Relaxed structures: ScZrRuGa

One point defect at a time was put into ScZrRuGa: Zr-on-Ga antisite; Ru vacancy; O interstitial. The perfect cell has 32 atoms. Its lattice was held, and the atoms relaxed.

ScZrRuGa (P4mm), relaxed in r2SCAN+rVV10:
{"group": "P4mm", "cell": {"a": 3.267, "c": 6.6}, "sites": [["Ga", "1b", 0.5, 0.5, 0.7416], ["Ru", "1b", 0.5, 0.5, 0.2346], ["Sc", "1a", 0, 0, 0.998], ["Zr", "1a", 0, 0, 0.4734]]}

A neutral Zr-on-Ga antisite in ScZrRuGa (P4mm), 32-atom cell, relaxed in r2SCAN:
{"group": "I4mm", "cell": {"a": 9.26, "c": 13.26}, "sites": [["Ga", "2a", 0, 0, 0.6319], ["Ga", "4b", 0, 0.5, 0.1289], ["Ga", "8c", 0.2371, 0.2371, 0.1296], ["Ru", "2a", 0, 0, 0.3872], ["Ru", "2a", 0, 0, 0.877], ["Ru", "4b", 0, 0.5, 0.3837], ["Ru", "8c", 0.2499, 0.2499, 0.3818], ["Sc", "8d", 0, 0.2477, 0.5047], ["Sc", "8d", 0, 0.2542, 0.9947], ["Zr", "2a", 0, 0, 0.1321], ["Zr", "8d", 0, 0.2505, 0.7605], ["Zr", "8d", 0, 0.2525, 0.2678]]}

A neutral Zr-on-Ga antisite in ScZrRuGa (P4mm), 32-atom cell, relaxed in PBEsol:
{"group": "I4mm", "cell": {"a": 9.177, "c": 13.168}, "sites": [["Ga", "2a", 0, 0, 0.6317], ["Ga", "4b", 0, 0.5, 0.1284], ["Ga", "8c", 0.2383, 0.2383, 0.1295], ["Ru", "2a", 0, 0, 0.3874], ["Ru", "2a", 0, 0, 0.8769], ["Ru", "4b", 0, 0.5, 0.3841], ["Ru", "8c", 0.2498, 0.2498, 0.3819], ["Sc", "8d", 0, 0.2479, 0.5041], ["Sc", "8d", 0, 0.2532, 0.9949], ["Zr", "2a", 0, 0, 0.1331], ["Zr", "8d", 0, 0.2507, 0.7608], ["Zr", "8d", 0, 0.2523, 0.2676]]}

A neutral Ru vacancy in ScZrRuGa (P4mm), 32-atom cell, relaxed in r2SCAN:
{"group": "I4mm", "cell": {"a": 9.26, "c": 13.26}, "sites": [["Ga", "2a", 0, 0, 0.1317], ["Ga", "2a", 0, 0, 0.6319], ["Ga", "4b", 0, 0.5, 0.1276], ["Ga", "8c", 0.2499, 0.2499, 0.6301], ["Ru", "2a", 0, 0, 0.8791], ["Ru", "4b", 0, 0.5, 0.3836], ["Ru", "8c", 0.2492, 0.2492, 0.8812], ["Sc", "8d", 0, 0.2436, 0.4984], ["Sc", "8d", 0, 0.2502, 0.0007], ["Zr", "8d", 0, 0.2461, 0.2661], ["Zr", "8d", 0, 0.2526, 0.7639]]}

A neutral Ru vacancy in ScZrRuGa (P4mm), 32-atom cell, relaxed in PBEsol:
{"group": "I4mm", "cell": {"a": 9.177, "c": 13.168}, "sites": [["Ga", "2a", 0, 0, 0.1309], ["Ga", "2a", 0, 0, 0.6326], ["Ga", "4b", 0, 0.5, 0.1276], ["Ga", "8c", 0.2497, 0.2497, 0.6299], ["Ru", "2a", 0, 0, 0.8794], ["Ru", "4b", 0, 0.5, 0.3842], ["Ru", "8c", 0.2491, 0.2491, 0.8817], ["Sc", "8d", 0, 0.2434, 0.4979], ["Sc", "8d", 0, 0.2504, 0.0004], ["Zr", "8d", 0, 0.2458, 0.266], ["Zr", "8d", 0, 0.2529, 0.7641]]}

A neutral O interstitial in ScZrRuGa (P4mm), 32-atom cell, relaxed in r2SCAN:
{"group": "Fmm2", "cell": {"a": 13.095, "b": 13.095, "c": 13.26}, "sites": [["Ga", "8d", 0.1202, 0, 0.7512], ["Ga", "8d", 0.1531, 0, 0.25], ["Ga", "16e", 0.1266, 0.2477, 0.2527], ["O", "4a", 0, 0, 0.2546], ["Ru", "8d", 0.1238, 0, 0.5048], ["Ru", "8d", 0.1251, 0, 0.0079], ["Ru", "16e", 0.124, 0.2498, 0.5049], ["Sc", "8c", 0, 0.1185, 0.1309], ["Sc", "8c", 0, 0.1282, 0.6226], ["Sc", "16e", 0.2468, 0.1274, 0.6208], ["Zr", "8c", 0, 0.1205, 0.3827], ["Zr", "8c", 0, 0.1267, 0.8889], ["Zr", "16e", 0.2474, 0.1261, 0.8872]]}

A neutral O interstitial in ScZrRuGa (P4mm), 32-atom cell, relaxed in PBEsol:
{"group": "Fmm2", "cell": {"a": 12.978, "b": 12.978, "c": 13.168}, "sites": [["Ga", "8d", 0.1199, 0, 0.7511], ["Ga", "8d", 0.1546, 0, 0.25], ["Ga", "16e", 0.1267, 0.2477, 0.2526], ["O", "4a", 0, 0, 0.2547], ["Ru", "8d", 0.1238, 0, 0.505], ["Ru", "8d", 0.125, 0, 0.0081], ["Ru", "16e", 0.1239, 0.2498, 0.5051], ["Sc", "8c", 0, 0.1182, 0.131], ["Sc", "8c", 0, 0.1283, 0.6221], ["Sc", "16e", 0.2466, 0.1276, 0.6202], ["Zr", "8c", 0, 0.1203, 0.3823], ["Zr", "8c", 0, 0.1268, 0.8891], ["Zr", "16e", 0.2472, 0.1262, 0.8877]]}

A neutral O interstitial in ScZrRuGa (P4mm), 32-atom cell, relaxed in r2SCAN+rVV10:
{"group": "Fmm2", "cell": {"a": 13.067, "b": 13.067, "c": 13.2}, "sites": [["Ga", "8d", 0.1204, 0, 0.7511], ["Ga", "8d", 0.1529, 0, 0.2498], ["Ga", "16e", 0.1265, 0.2476, 0.2525], ["O", "4a", 0, 0, 0.2546], ["Ru", "8d", 0.1239, 0, 0.5051], ["Ru", "8d", 0.1252, 0, 0.0079], ["Ru", "16e", 0.124, 0.2499, 0.5051], ["Sc", "8c", 0, 0.1186, 0.1308], ["Sc", "8c", 0, 0.1281, 0.6229], ["Sc", "16e", 0.2468, 0.1275, 0.621], ["Zr", "8c", 0, 0.1206, 0.3826], ["Zr", "8c", 0, 0.1267, 0.8885], ["Zr", "16e", 0.2474, 0.1261, 0.8871]]}
